Relaxed structures: Y3Pd3Zn2Cd

In Y3Pd3Zn2Cd, every Zn atom was replaced by Al, In or Pb. Each began in the structure of Y3Pd3Zn2Cd, and the atoms and the lattice relaxed within its symmetry.

Y3Pd3Al2Cd (Amm2), relaxed in PBEsol (GPAW):
{"group": "Amm2", "cell": {"a": 3.844, "b": 12.522, "c": 7.435}, "sites": [["Al", "4e", 0.5, 0.1229, 0.1244], ["Cd", "2b", 0.5, 0, 0.7493], ["Pd", "2a", 0, 0, 0.0221], ["Pd", "4e", 0.5, 0.1722, 0.4913], ["Y", "2a", 0, 0, 0.4108], ["Y", "4d", 0, 0.2061, 0.7932]]}

Y3Pd3CdIn2 (Amm2), relaxed in PBEsol (GPAW):
{"group": "Amm2", "cell": {"a": 3.81, "b": 13.049, "c": 7.607}, "sites": [["Cd", "2b", 0.5, 0, 0.7387], ["In", "4e", 0.5, 0.1284, 0.1304], ["Pd", "2a", 0, 0, 0.0014], ["Pd", "4e", 0.5, 0.1682, 0.4981], ["Y", "2a", 0, 0, 0.4086], ["Y", "4d", 0, 0.2021, 0.7972]]}

Y3Pd3CdPb2 (Amm2), relaxed in PBEsol (GPAW):
{"group": "Amm2", "cell": {"a": 3.697, "b": 13.534, "c": 7.738}, "sites": [["Cd", "2b", 0.5, 0, 0.7311], ["Pb", "4e", 0.5, 0.134, 0.132], ["Pd", "2a", 0, 0, 0.0021], ["Pd", "4e", 0.5, 0.1663, 0.5007], ["Y", "2a", 0, 0, 0.4116], ["Y", "4d", 0, 0.1957, 0.7948]]}

Y3Pd3CdPb2 (Amm2), held on the lattice of Y3Pd3Zn2Cd, relaxed in r2SCAN (VASP):
{"group": "Amm2", "cell": {"a": 3.884, "b": 12.673, "c": 7.403}, "sites": [["Cd", "2b", 0.5, 0, 0.7399], ["Pb", "4e", 0.5, 0.1308, 0.128], ["Pd", "2a", 0, 0, 0.0008], ["Pd", "4e", 0.5, 0.1652, 0.4994], ["Y", "2a", 0, 0, 0.4142], ["Y", "4d", 0, 0.2016, 0.7951]]}

Y3Pd3CdPb2 (Amm2), held on the lattice of Y3Pd3Zn2Cd, relaxed in PBEsol (GPAW):
{"group": "Amm2", "cell": {"a": 3.841, "b": 12.542, "c": 7.318}, "sites": [["Cd", "2b", 0.5, 0, 0.7399], ["Pb", "4e", 0.5, 0.1306, 0.1283], ["Pd", "2a", 0, 0, 0.9998], ["Pd", "4e", 0.5, 0.1652, 0.4997], ["Y", "2a", 0, 0, 0.4151], ["Y", "4d", 0, 0.2016, 0.7946]]}
